Monoclinic PbTaSi2C2Ge2 from first principles

PbTaSi2C2Ge2 was modelled from SnSi3C2Ge2 (Cmm2; itself made from SiC by substitution) by replacing Sn by Pb, then replacing 33.3% of the Si by Ta in an ordered pattern.

How was it computed?
VASP relaxed the cell in PBE, with PBE PAW potentials (C, Si, Ge_d, Ta_pv, Pb_d), a 520 eV cutoff, Gaussian smearing of 0.1 eV. That geometry also served for SCAN (VASP). A copy was also relaxed with the machine-learned potential PET-MAD-S 1.6.

Computing times, on virtual CPUs of a shared server
Method | k-points | One run
PBE (VASP) | 8×8×7 | 2.4 min on 4 CPUs
SCAN (VASP) | 8×8×7 | 4 min on 8 CPUs
PET-MAD-S 1.6 | n/a | under 1 s on 1 CPU
One run is the wall time to compute the 8-atom cell from scratch, at fixed geometry with those k-points, plus any analysis of its bands, orbitals and charges, which differs between methods.

The density of states is a broadened average over interpolated bands, and can be 20% or more from the value at the Fermi level itself. The formation energy's elemental references include diamond-cubic C. A review of the runs doubts the density of states, as the average over energy may be far from the value at the Fermi level itself, and can even change the other way.

Where are the atoms?
The crystal is monoclinic (P2). Its primitive cell in extended XYZ format, in Å:
8
Lattice="0 3.9226 -2.941 0 -4.4418 -3.6225 -5.4406 0 0" pbc="T T T"
C -0.082 2.401 -3.02
C -0.082 -2.921 -3.544
Ta -0.96 -2.221 -1.811
Si -1.095 1.961 -1.47
Si -4.437 0 0
Ge -2.48 -0.45 -4.935
Ge -2.48 -0.07 -1.629
Pb -4.707 -0.26 -3.282

What does the calculation predict?
Property | Method and value
Formation energy (eV/atom) | PBE gives 0.486, PET-MAD-S 1.6 gives 0.457
Volume per atom (Å³) | PBE gives 18.55, PET-MAD-S 1.6 gives 18.08
Bulk modulus (GPa) | PET-MAD-S 1.6 gives 98
Density of states within 0.4 eV of E_F (states/eV per atom) | PBE gives 0.33, SCAN gives 0.29

It has no band gap in PBE.

What is known of its stability?
At 0 K, PET-MAD-S 1.6 finds a vibration that is very soft or unstable. In PBE it is unstable against its elements.